Monoclinic Sr2ZnPAs from first principles

The starting structure is a calculated one from the Alexandria database (agm005002451).

The geometry is from HSE06 (our DFT code, 420 eV cutoff) under symmetry constraints. Values from r2SCAN (our DFT code) and the machine-learned potential PET-MAD-S 1.6 follow a separate relaxation.

Computing times, on virtual CPUs of a shared AMD EPYC server
Method | k-points | One run
HSE06 (our DFT code) | 4×6×3 | 2.3 min on 4 CPUs
r2SCAN (our DFT code) | 4×6×3 | 84 s on 1 CPU
r2SCAN+rVV10 (our DFT code) | 4×6×3 | 55 s on 2 CPUs
HISS (our DFT code) | 2×4×2 | 1.9 min on 1 CPU
PET-MAD-S 1.6 | n/a | under 1 s on 1 CPU
One run is the wall time to compute the 10-atom cell from scratch, at fixed geometry with those k-points, plus any analysis of its bands, orbitals and charges, which differs between methods. Semilocal runs correct the energies, forces and stresses of HISS (our DFT code) for a coarse k-mesh, and a single run's time leaves them out.

The formation energy's elemental references include orthorhombic P.

Property | Method and value
Band gap (eV) | HSE06 gives 1.15, r2SCAN gives 0.86
Formation energy (eV/atom) | HSE06 gives −1.011, r2SCAN gives −1.082, PET-MAD-S 1.6 gives −1.090
Volume per atom (Å³) | HSE06 gives 28.08, r2SCAN gives 27.84, PET-MAD-S 1.6 gives 27.83
Bulk modulus (GPa) | PET-MAD-S 1.6 gives 39
Harmonic-mean electron mass (m_e) | r2SCAN gives 0.568

SOGGA in the program VASP disagrees on the harmonic-mean electron mass, giving 0.101 m_e. Local-orbital PBEsol+D3(BJ) in the program SIESTA disagrees on the harmonic-mean electron mass, giving 0.106 m_e.

At 0 K, PBEsol in our DFT code finds no imaginary vibration at the zone centre.

data_Sr2ZnPAs
_symmetry_space_group_name_H-M 'P21/m'
_symmetry_Int_Tables_number 11
_cell_length_a 7.521
_cell_length_b 4.228
_cell_length_c 9.239
_cell_angle_alpha 90
_cell_angle_beta 107.08
_cell_angle_gamma 90
loop_
_atom_site_label
_atom_site_fract_x
_atom_site_fract_y
_atom_site_fract_z
P1 0.1884 0.25 0.1782
Zn1 0.5051 0.25 0.2662
As1 0.2998 0.25 0.6942
Sr1 0.1794 0.75 0.4
Sr2 0.7829 0.25 0.0431